Relaxed structures: MoIr

In MoIr, every Ir atom was replaced by Al, Cu or Ag. Each began in the structure of MoIr, and the atoms and the lattice relaxed within its symmetry.

MoAl (P-6m2), unstable to distortion according to a learned potential, relaxed in LDA (VASP):
{"group": "P-6m2", "cell": {"a": 2.809, "c": 4.38}, "sites": [["Al", "1f", "2/3", "1/3", 0.5], ["Mo", "1a", 0, 0, 0]]}

MoCu (P-6m2), unstable to distortion according to a learned potential, relaxed in LDA (VASP):
{"group": "P-6m2", "cell": {"a": 2.629, "c": 4.464}, "sites": [["Cu", "1f", "2/3", "1/3", 0.5], ["Mo", "1a", 0, 0, 0]]}

MoAg (P-6m2), unstable to distortion according to a learned potential, relaxed in LDA (VASP):
{"group": "P-6m2", "cell": {"a": 2.72, "c": 4.84}, "sites": [["Ag", "1f", "2/3", "1/3", 0.5], ["Mo", "1a", 0, 0, 0]]}

MoCu (P-6m2), held on the lattice of MoIr, relaxed in LDA (VASP):
{"group": "P-6m2", "cell": {"a": 2.744, "c": 4.419}, "sites": [["Cu", "1f", "2/3", "1/3", 0.5], ["Mo", "1a", 0, 0, 0]]}
